Relaxed structures: V4ZnAlC2

A uniaxial stress strained V4ZnAlC2 along [1-100]. Positive strain is tensile. The atoms and the rest of the lattice relaxed, so that the only stress is the imposed one.

V4ZnAlC2 (P-6m2), relaxed in r2SCAN:
{"group": "P-6m2", "cell": {"a": 2.897, "c": 13.043}, "sites": [["Al", "1b", 0, 0, 0.5], ["C", "2h", "1/3", "2/3", 0.248], ["V", "2g", 0, 0, 0.1653], ["V", "2i", "2/3", "1/3", 0.3341], ["Zn", "1e", "2/3", "1/3", 0]]}

V4ZnAlC2 (P-6m2), relaxed in PBEsol:
{"group": "P-6m2", "cell": {"a": 2.887, "c": 12.94}, "sites": [["Al", "1b", 0, 0, 0.5], ["C", "2h", "1/3", "2/3", 0.2479], ["V", "2g", 0, 0, 0.1652], ["V", "2i", "2/3", "1/3", 0.3334], ["Zn", "1e", "2/3", "1/3", 0]]}

V4ZnAlC2 (P-6m2), relaxed in r2SCAN+D3(BJ):
{"group": "P-6m2", "cell": {"a": 2.88, "c": 12.966}, "sites": [["Al", "1b", 0, 0, 0.5], ["C", "2h", "1/3", "2/3", 0.2479], ["V", "2g", 0, 0, 0.1645], ["V", "2i", "2/3", "1/3", 0.3345], ["Zn", "1e", "2/3", "1/3", 0]]}

V4ZnAlC2 (P-6m2), relaxed in HSE06:
{"group": "P-6m2", "cell": {"a": 2.881, "c": 13.016}, "sites": [["Al", "1b", 0, 0, 0.5], ["C", "2h", "1/3", "2/3", 0.2493], ["V", "2g", 0, 0, 0.1679], ["V", "2i", "2/3", "1/3", 0.3345], ["Zn", "1e", "2/3", "1/3", 0]]}

V4ZnAlC2 (P-6m2), relaxed in HISS:
{"group": "P-6m2", "cell": {"a": 2.85, "c": 13.04}, "sites": [["Al", "1b", 0, 0, 0.5], ["C", "2h", "1/3", "2/3", 0.2489], ["V", "2g", 0, 0, 0.167], ["V", "2i", "2/3", "1/3", 0.335], ["Zn", "1e", "2/3", "1/3", 0]]}

V4ZnAlC2 (P-6m2), +1% uniaxial strain along [1-100], relaxed in r2SCAN:
{"group": "Amm2", "cell": {"a": 13.003, "b": 2.893, "c": 5.067}, "sites": [["Al", "2b", 0.5, 0, 0.6689], ["C", "4c", 0.2479, 0, 0.3334], ["V", "4c", 0.1654, 0, 0.6662], ["V", "4c", 0.3339, 0, 0.0005], ["Zn", "2a", 0, 0, 0.9977]]}

V4ZnAlC2 (P-6m2), +1% uniaxial strain along [1-100], relaxed in PBEsol:
{"group": "Amm2", "cell": {"a": 12.9, "b": 2.884, "c": 5.051}, "sites": [["Al", "2b", 0.5, 0, 0.6689], ["C", "4c", 0.2478, 0, 0.3334], ["V", "4c", 0.1653, 0, 0.6661], ["V", "4c", 0.3332, 0, 0.0005], ["Zn", "2a", 0, 0, 0.9976]]}

V4ZnAlC2 (P-6m2), +1% uniaxial strain along [1-100], relaxed in r2SCAN+D3(BJ):
{"group": "Amm2", "cell": {"a": 12.927, "b": 2.876, "c": 5.039}, "sites": [["Al", "2b", 0.5, 0, 0.6691], ["C", "4c", 0.2478, 0, 0.3334], ["V", "4c", 0.1646, 0, 0.6661], ["V", "4c", 0.3343, 0, 0.0005], ["Zn", "2a", 0, 0, 0.9975]]}

V4ZnAlC2 (P-6m2), +1% uniaxial strain along [1-100], relaxed in HSE06:
{"group": "Amm2", "cell": {"a": 12.969, "b": 2.879, "c": 5.039}, "sites": [["Al", "2b", 0.5, 0, 0.6687], ["C", "4c", 0.2492, 0, 0.3334], ["V", "4c", 0.1681, 0, 0.6663], ["V", "4c", 0.3343, 0, 0.0004], ["Zn", "2a", 0, 0, 0.9977]]}

V4ZnAlC2 (P-6m2), +1% uniaxial strain along [1-100], relaxed in HISS:
{"group": "Amm2", "cell": {"a": 12.996, "b": 2.845, "c": 4.987}, "sites": [["Al", "2b", 0.5, 0, 0.6695], ["C", "4c", 0.2489, 0, 0.3334], ["V", "4c", 0.1673, 0, 0.6661], ["V", "4c", 0.3348, 0, 0.0007], ["Zn", "2a", 0, 0, 0.9968]]}

V4ZnAlC2 (P-6m2), +2% uniaxial strain along [1-100], relaxed in r2SCAN:
{"group": "Amm2", "cell": {"a": 12.963, "b": 2.89, "c": 5.118}, "sites": [["Al", "2b", 0.5, 0, 0.671], ["C", "4c", 0.2479, 0, 0.3335], ["V", "4c", 0.1655, 0, 0.6658], ["V", "4c", 0.3337, 0, 0.0009], ["Zn", "2a", 0, 0, 0.9955]]}

V4ZnAlC2 (P-6m2), +2% uniaxial strain along [1-100], relaxed in PBEsol:
{"group": "Amm2", "cell": {"a": 12.86, "b": 2.881, "c": 5.101}, "sites": [["Al", "2b", 0.5, 0, 0.671], ["C", "4c", 0.2477, 0, 0.3335], ["V", "4c", 0.1654, 0, 0.6656], ["V", "4c", 0.3331, 0, 0.001], ["Zn", "2a", 0, 0, 0.9955]]}

V4ZnAlC2 (P-6m2), +2% uniaxial strain along [1-100], relaxed in r2SCAN+D3(BJ):
{"group": "Amm2", "cell": {"a": 12.887, "b": 2.873, "c": 5.089}, "sites": [["Al", "2b", 0.5, 0, 0.6712], ["C", "4c", 0.2477, 0, 0.3335], ["V", "4c", 0.1647, 0, 0.6657], ["V", "4c", 0.3341, 0, 0.0009], ["Zn", "2a", 0, 0, 0.9953]]}

V4ZnAlC2 (P-6m2), +2% uniaxial strain along [1-100], relaxed in HSE06:
{"group": "Amm2", "cell": {"a": 12.929, "b": 2.876, "c": 5.089}, "sites": [["Al", "2b", 0.5, 0, 0.6707], ["C", "4c", 0.2491, 0, 0.3335], ["V", "4c", 0.1683, 0, 0.6659], ["V", "4c", 0.3341, 0, 0.0009], ["Zn", "2a", 0, 0, 0.9955]]}

V4ZnAlC2 (P-6m2), +2% uniaxial strain along [1-100], relaxed in HISS:
{"group": "Amm2", "cell": {"a": 12.964, "b": 2.836, "c": 5.036}, "sites": [["Al", "2b", 0.5, 0, 0.6725], ["C", "4c", 0.2489, 0, 0.3335], ["V", "4c", 0.1674, 0, 0.6654], ["V", "4c", 0.3347, 0, 0.0015], ["Zn", "2a", 0, 0, 0.9933]]}

V4ZnAlC2 (P-6m2), +3% uniaxial strain along [1-100], relaxed in r2SCAN:
{"group": "Amm2", "cell": {"a": 12.924, "b": 2.886, "c": 5.168}, "sites": [["Al", "2b", 0.5, 0, 0.6728], ["C", "4c", 0.2478, 0, 0.3335], ["V", "4c", 0.1656, 0, 0.6655], ["V", "4c", 0.3335, 0, 0.0011], ["Zn", "2a", 0, 0, 0.9936]]}

V4ZnAlC2 (P-6m2), +3% uniaxial strain along [1-100], relaxed in PBEsol:
{"group": "Amm2", "cell": {"a": 12.82, "b": 2.877, "c": 5.151}, "sites": [["Al", "2b", 0.5, 0, 0.6728], ["C", "4c", 0.2477, 0, 0.3336], ["V", "4c", 0.1655, 0, 0.6652], ["V", "4c", 0.3329, 0, 0.0014], ["Zn", "2a", 0, 0, 0.9934]]}

V4ZnAlC2 (P-6m2), +3% uniaxial strain along [1-100], relaxed in r2SCAN+D3(BJ):
{"group": "Amm2", "cell": {"a": 12.847, "b": 2.869, "c": 5.139}, "sites": [["Al", "2b", 0.5, 0, 0.6732], ["C", "4c", 0.2476, 0, 0.3335], ["V", "4c", 0.1648, 0, 0.6654], ["V", "4c", 0.334, 0, 0.0013], ["Zn", "2a", 0, 0, 0.9932]]}

V4ZnAlC2 (P-6m2), +3% uniaxial strain along [1-100], relaxed in HSE06:
{"group": "Amm2", "cell": {"a": 12.891, "b": 2.873, "c": 5.138}, "sites": [["Al", "2b", 0.5, 0, 0.6725], ["C", "4c", 0.249, 0, 0.3336], ["V", "4c", 0.1684, 0, 0.6655], ["V", "4c", 0.334, 0, 0.0013], ["Zn", "2a", 0, 0, 0.9933]]}

V4ZnAlC2 (P-6m2), +3% uniaxial strain along [1-100], relaxed in HISS:
{"group": "Amm2", "cell": {"a": 12.928, "b": 2.83, "c": 5.085}, "sites": [["Al", "2b", 0.5, 0, 0.675], ["C", "4c", 0.2489, 0, 0.3336], ["V", "4c", 0.1675, 0, 0.6651], ["V", "4c", 0.3347, 0, 0.0019], ["Zn", "2a", 0, 0, 0.9903]]}

V4ZnAlC2 (P-6m2), +3% uniaxial strain along [1-100], other dimensions held, relaxed in r2SCAN:
{"group": "Amm2", "cell": {"a": 13.043, "b": 2.897, "c": 5.168}, "sites": [["Al", "2b", 0.5, 0, 0.6719], ["C", "4c", 0.248, 0, 0.3335], ["V", "4c", 0.1664, 0, 0.6656], ["V", "4c", 0.3332, 0, 0.001], ["Zn", "2a", 0, 0, 0.9945]]}

V4ZnAlC2 (P-6m2), +3% uniaxial strain along [1-100], other dimensions held, relaxed in PBEsol:
{"group": "Amm2", "cell": {"a": 12.94, "b": 2.887, "c": 5.151}, "sites": [["Al", "2b", 0.5, 0, 0.672], ["C", "4c", 0.2479, 0, 0.3335], ["V", "4c", 0.1662, 0, 0.6654], ["V", "4c", 0.3326, 0, 0.0012], ["Zn", "2a", 0, 0, 0.9943]]}

V4ZnAlC2 (P-6m2), +3% uniaxial strain along [1-100], other dimensions held, relaxed in r2SCAN+D3(BJ):
{"group": "Amm2", "cell": {"a": 12.966, "b": 2.88, "c": 5.139}, "sites": [["Al", "2b", 0.5, 0, 0.6723], ["C", "4c", 0.2478, 0, 0.3335], ["V", "4c", 0.1655, 0, 0.6655], ["V", "4c", 0.3336, 0, 0.0011], ["Zn", "2a", 0, 0, 0.9941]]}

V4ZnAlC2 (P-6m2), +3% uniaxial strain along [1-100], other dimensions held, relaxed in HSE06:
{"group": "Amm2", "cell": {"a": 13.017, "b": 2.88, "c": 5.138}, "sites": [["Al", "2b", 0.5, 0, 0.6719], ["C", "4c", 0.2493, 0, 0.3336], ["V", "4c", 0.1693, 0, 0.6656], ["V", "4c", 0.3337, 0, 0.0012], ["Zn", "2a", 0, 0, 0.994]]}

V4ZnAlC2 (P-6m2), +3% uniaxial strain along [1-100], other dimensions held, relaxed in HISS:
{"group": "Amm2", "cell": {"a": 13.039, "b": 2.85, "c": 5.085}, "sites": [["Al", "2b", 0.5, 0, 0.6731], ["C", "4c", 0.2492, 0, 0.3336], ["V", "4c", 0.1688, 0, 0.6655], ["V", "4c", 0.3343, 0, 0.0015], ["Zn", "2a", 0, 0, 0.9923]]}
